Relaxed structures: WMoS2Se2

In WMoS2Se2, one W atom in 4 was replaced by Cr, Ga or Nb. All runs used one cell of 24 atoms, in which the atoms and the lattice relaxed.

WMoS2Se2 (Pmn21), relaxed in r2SCAN+rVV10:
{"group": "Pmn2_1", "cell": {"a": 3.236, "b": 12.945, "c": 5.594}, "sites": [["Mo", "2a", 0, 0.5003, 0.6776], ["S", "2a", 0, 0.1172, 0.656], ["S", "2a", 0, 0.6168, 0.3439], ["Se", "2a", 0, 0.3683, 0.3448], ["Se", "2a", 0, 0.8678, 0.6553], ["W", "2a", 0, 0.0003, 0.3224]]}

WMoS2Se2 (Pmn21), relaxed in rVV10:
{"group": "Pmn2_1", "cell": {"a": 3.283, "b": 12.956, "c": 5.673}, "sites": [["Mo", "2a", 0, 0.5003, 0.6799], ["S", "2a", 0, 0.1187, 0.6538], ["S", "2a", 0, 0.6181, 0.3461], ["Se", "2a", 0, 0.3659, 0.3472], ["Se", "2a", 0, 0.8653, 0.6529], ["W", "2a", 0, 0.0003, 0.3201]]}

Cr substituting for W in WMoS2Se2 (Pmn21), 1 in 4, relaxed in r2SCAN+rVV10:
24
Lattice="-3.2242 -0.003 -5.5738 3.2242 -0.003 -5.5738 0 -12.9066 -0.0079" pbc="T T T"
Mo 0 -6.454 -9.356
S 0 -11.44 -9.185
Se 0 -1.675 -9.167
Se 0 -8.165 -7.501
S 0 -4.943 -7.497
Cr 0 -12.903 -7.377
Mo -1.612 -6.461 -6.57
Mo 1.612 -6.461 -6.57
Se -1.568 -11.239 -6.473
Se 1.568 -11.239 -6.473
S -1.562 -1.475 -6.469
S 1.562 -1.475 -6.469
S -1.612 -7.972 -4.709
S 1.612 -7.972 -4.709
Se -1.613 -4.746 -4.716
Se 1.613 -4.746 -4.716
W -1.613 -0.007 -4.583
W 1.613 -0.007 -4.583
Mo 0 -6.451 -3.783
S 0 -11.39 -3.662
Se 0 -1.718 -3.651
Se 0 -8.163 -1.926
S 0 -4.939 -1.923
W 0 -0.002 -1.794

Cr substituting for W in WMoS2Se2 (Pmn21), 1 in 4, relaxed in rVV10:
24
Lattice="-3.2719 -0.0024 -5.6543 3.2719 -0.0024 -5.6543 0 -12.9117 -0.0065" pbc="T T T"
Mo 0 -6.456 -9.504
S 0 -11.425 -9.305
Se 0 -1.708 -9.286
Se 0 -8.199 -7.622
S 0 -4.927 -7.617
Cr 0 -12.907 -7.47
Mo -1.636 -6.463 -6.676
Mo 1.636 -6.463 -6.676
Se -1.593 -11.21 -6.551
Se 1.593 -11.21 -6.551
S -1.586 -1.494 -6.549
S 1.586 -1.494 -6.549
S -1.636 -7.992 -4.789
S 1.636 -7.992 -4.789
Se -1.638 -4.716 -4.797
Se 1.638 -4.716 -4.797
W -1.637 -0.007 -4.636
W 1.637 -0.007 -4.636
Mo 0 -6.453 -3.85
S 0 -11.375 -3.701
Se 0 -1.752 -3.691
Se 0 -8.198 -1.966
S 0 -4.924 -1.962
W 0 -0.002 -1.807

Ga substituting for W in WMoS2Se2 (Pmn21), 1 in 4, relaxed in r2SCAN+rVV10:
24
Lattice="-3.2967 -0.046 -5.6693 3.2967 -0.046 -5.6693 0 -12.8982 -0.1435" pbc="T T T"
Mo 0 -6.518 -9.616
Se 0 -1.915 -9.553
S 0 -11.652 -9.424
Se 0 -8.205 -7.715
S 0 -5.021 -7.731
Ga 0 -12.601 -7.325
Mo -1.647 -6.511 -6.781
Mo 1.647 -6.511 -6.781
S -1.58 -1.467 -6.665
S 1.58 -1.467 -6.665
Se -1.792 -11.165 -6.546
Se 1.792 -11.165 -6.546
S -1.647 -7.978 -4.872
S 1.647 -7.978 -4.872
Se -1.65 -4.795 -4.911
Se 1.65 -4.795 -4.911
W -1.671 -0.145 -4.651
W 1.671 -0.145 -4.651
S 0 -11.535 -3.856
Mo 0 -6.468 -3.948
Se 0 -1.789 -3.715
Se 0 -8.152 -2.052
S 0 -4.973 -2.06
W 0 -0.033 -1.797

Ga substituting for W in WMoS2Se2 (Pmn21), 1 in 4, relaxed in rVV10:
24
Lattice="-3.3523 -0.0534 -5.7517 3.3523 -0.0534 -5.7517 0 -12.9137 -0.1624" pbc="T T T"
Mo 0 -6.542 -9.798
Se 0 -1.963 -9.656
S 0 -11.661 -9.557
Se 0 -8.259 -7.868
S 0 -5.028 -7.886
Ga 0 -12.592 -7.406
Mo -1.675 -6.532 -6.921
Mo 1.675 -6.532 -6.921
S -1.607 -1.49 -6.73
S 1.607 -1.49 -6.73
Se -1.834 -11.15 -6.62
Se 1.834 -11.15 -6.62
S -1.673 -8.01 -4.982
S 1.673 -8.01 -4.982
Se -1.679 -4.779 -5.027
Se 1.679 -4.779 -5.027
W -1.702 -0.155 -4.683
W 1.702 -0.155 -4.683
Mo 0 -6.481 -4.048
S 0 -11.54 -3.898
Se 0 -1.831 -3.738
Se 0 -8.195 -2.125
S 0 -4.972 -2.133
W 0 -0.037 -1.79

Nb substituting for W in WMoS2Se2 (Pmn21), 1 in 4, relaxed in r2SCAN+rVV10:
24
Lattice="-3.265 -0.0007 -5.644 3.265 -0.0007 -5.644 0 -12.7624 -0.0046" pbc="T T T"
Mo 0 -6.375 -9.476
S 0 -11.255 -9.376
Se 0 -1.718 -9.363
Se 0 -8.074 -7.597
S 0 -4.88 -7.591
Nb 0 -0.001 -7.458
Mo -1.633 -6.385 -6.653
Mo 1.633 -6.385 -6.653
Se -1.652 -11.051 -6.508
Se 1.652 -11.051 -6.508
S -1.661 -1.513 -6.505
S 1.661 -1.513 -6.505
S -1.633 -7.879 -4.769
S 1.633 -7.879 -4.769
Se -1.633 -4.684 -4.776
Se 1.633 -4.684 -4.776
W -1.642 -0.007 -4.642
W 1.642 -0.007 -4.642
Mo 0 -6.374 -3.832
S 0 -11.283 -3.703
Se 0 -1.689 -3.695
Se 0 -8.074 -1.953
S 0 -4.88 -1.947
W 0 -12.76 -1.809

Nb substituting for W in WMoS2Se2 (Pmn21), 1 in 4, relaxed in rVV10:
24
Lattice="-3.3114 -0.0054 -5.7223 3.3114 -0.0054 -5.7223 0 -12.8063 -0.0155" pbc="T T T"
Mo 0 -6.405 -9.63
S 0 -11.288 -9.498
Se 0 -1.759 -9.472
Se 0 -8.136 -7.725
S 0 -4.892 -7.72
Nb 0 -0.007 -7.544
Mo -1.656 -6.413 -6.768
Mo 1.656 -6.413 -6.768
Se -1.674 -11.067 -6.594
Se 1.674 -11.067 -6.594
S -1.683 -1.536 -6.578
S 1.683 -1.536 -6.578
S -1.656 -7.923 -4.856
S 1.656 -7.923 -4.856
Se -1.656 -4.678 -4.867
Se 1.656 -4.678 -4.867
W -1.666 -0.01 -4.69
W 1.666 -0.01 -4.69
Mo 0 -6.4 -3.907
S 0 -11.31 -3.749
Se 0 -1.726 -3.728
Se 0 -8.131 -2.003
S 0 -4.887 -1.998
W 0 -12.805 -1.827
